Crystal record: Pd3Si (C2/m)

This crystal was derived from Pt3Si (C2/m) by replacing Pt by Pd.

Method
We optimised the atoms and lattice with plane-wave PBEsol, keeping the symmetry. For comparison we relaxed it with the hybrid HSE06.

Computing times, on virtual CPUs of a shared Intel Xeon server
Method | k-points | One run
PBEsol | 8×8×9 | 1.8 min on 1 CPU
r2SCAN | 8×8×9 | 2.5 min on 1 CPU
HSE06 | 7×7×7 | 92 s on 6 CPUs
One run is the wall time to compute the 8-atom cell from scratch, at fixed geometry with those k-points, plus any analysis of its bands, orbitals and charges, which differs between methods.

The resistivity is only the part that phonons cause in a perfect, ordered crystal, by the Boltzmann equation with harmonic phonons and no thermal expansion. In tests, half of 74 compounds measured 1.1 to 2 times r2SCAN's value, or 1.2 to 2.1 times PBEsol's, in part from their defects. A quarter measured more, carbides often several times as much, and a few about a third less than was computed. The mean over directions is the inverse of the mean conductivity, and is near a polycrystal's value. HSE06 tends to make a metal's bands too wide and its moments too large, so a GGA is often nearer to measurement.

Structure
data_Pd3Si
_symmetry_space_group_name_H-M 'C2/m'
_symmetry_Int_Tables_number 12
_cell_length_a 7.635
_cell_length_b 7.62
_cell_length_c 5.385
_cell_angle_alpha 90
_cell_angle_beta 134.08
_cell_angle_gamma 90
loop_
_atom_site_label
_atom_site_fract_x
_atom_site_fract_y
_atom_site_fract_z
Si1 0.2709 0 0.4993
Pd1 0 0.1862 0
Pd2 0 0.2688 0.5
Pd3 0.7071 0 0.0432

Properties
Formation energy (eV/atom): PBEsol gives −0.598, HSE06 gives −0.701
Volume per atom (Å³): PBEsol gives 14.07, HSE06 gives 14.39
Resistivity from phonons at 300 K (mean over directions), in μΩ cm: PBEsol gives 23.3
Bulk modulus (GPa): PBEsol gives 185

It has no band gap in PBEsol, and the states at the Fermi level are mainly Pd d. It has none in HSE06 either.

Experiment
A sample of this composition has been made, with a cell that fits Pnma (quoted by Materials Cloud (n.d.)).

Stability
At 0 K, PBEsol finds no imaginary vibration in a supercell of 64 atoms, though the machine-learned potential PET-MAD-S 1.6 finds it unstable, with imaginary vibration in a supercell of 64 atoms (down to 37i cm⁻¹).